Relaxed structures: Cr5Ir

Biaxial strain was applied to Cr5Ir in the (100) plane. Positive strain is tensile. The atoms and the rest of the lattice relaxed, so that the only stress is the imposed one.

Cr5Ir (P4/mmm), -1% biaxial strain in the (100) plane, spin-polarized, relaxed in r2SCAN (VASP) (doubtful):
{"group": "Pmmm", "cell": {"a": 2.932, "b": 2.976, "c": 8.963}, "sites": [["Cr", "1a", 0, 0, 0], ["Cr", "2q", 0, 0, 0.3209], ["Cr", "2t", 0.5, 0.5, 0.1641], ["Ir", "1h", 0.5, 0.5, 0.5]]}

Cr5Ir (P4/mmm), -1% biaxial strain in the (100) plane, spin-polarized, relaxed in PBEsol (VASP):
{"group": "Pmmm", "cell": {"a": 2.788, "b": 2.837, "c": 8.745}, "sites": [["Cr", "1a", 0, 0, 0], ["Cr", "2q", 0, 0, 0.31], ["Cr", "2t", 0.5, 0.5, 0.1592], ["Ir", "1h", 0.5, 0.5, 0.5]]}

Cr5Ir (P4/mmm), -2% biaxial strain in the (100) plane, spin-polarized, relaxed in r2SCAN (VASP) (doubtful):
{"group": "Pmmm", "cell": {"a": 2.902, "b": 3.003, "c": 8.872}, "sites": [["Cr", "1a", 0, 0, 0], ["Cr", "2q", 0, 0, 0.321], ["Cr", "2t", 0.5, 0.5, 0.1642], ["Ir", "1h", 0.5, 0.5, 0.5]]}

Cr5Ir (P4/mmm), -2% biaxial strain in the (100) plane, spin-polarized, relaxed in PBEsol (VASP):
{"group": "Pmmm", "cell": {"a": 2.76, "b": 2.861, "c": 8.656}, "sites": [["Cr", "1a", 0, 0, 0], ["Cr", "2q", 0, 0, 0.3102], ["Cr", "2t", 0.5, 0.5, 0.1596], ["Ir", "1h", 0.5, 0.5, 0.5]]}

Cr5Ir (P4/mmm), -3% biaxial strain in the (100) plane, spin-polarized, relaxed in r2SCAN (VASP) (doubtful):
{"group": "Pmmm", "cell": {"a": 2.873, "b": 3.063, "c": 8.782}, "sites": [["Cr", "1a", 0, 0, 0], ["Cr", "2q", 0, 0, 0.323], ["Cr", "2t", 0.5, 0.5, 0.1648], ["Ir", "1h", 0.5, 0.5, 0.5]]}

Cr5Ir (P4/mmm), -3% biaxial strain in the (100) plane, spin-polarized, relaxed in PBEsol (VASP):
{"group": "Pmmm", "cell": {"a": 2.732, "b": 2.89, "c": 8.568}, "sites": [["Cr", "1a", 0, 0, 0], ["Cr", "2q", 0, 0, 0.3106], ["Cr", "2t", 0.5, 0.5, 0.16], ["Ir", "1h", 0.5, 0.5, 0.5]]}

Cr5Ir (P4/mmm), -3% biaxial strain in the (100) plane, other dimensions held, spin-polarized, relaxed in r2SCAN (VASP) (doubtful):
{"group": "Pmmm", "cell": {"a": 2.873, "b": 2.961, "c": 8.782}, "sites": [["Cr", "1a", 0, 0, 0], ["Cr", "2q", 0, 0, 0.3183], ["Cr", "2t", 0.5, 0.5, 0.1637], ["Ir", "1h", 0.5, 0.5, 0.5]]}

Cr5Ir (P4/mmm), -3% biaxial strain in the (100) plane, other dimensions held, spin-polarized, relaxed in PBEsol (VASP):
{"group": "Pmmm", "cell": {"a": 2.732, "b": 2.816, "c": 8.568}, "sites": [["Cr", "1a", 0, 0, 0], ["Cr", "2q", 0, 0, 0.3099], ["Cr", "2t", 0.5, 0.5, 0.1592], ["Ir", "1h", 0.5, 0.5, 0.5]]}
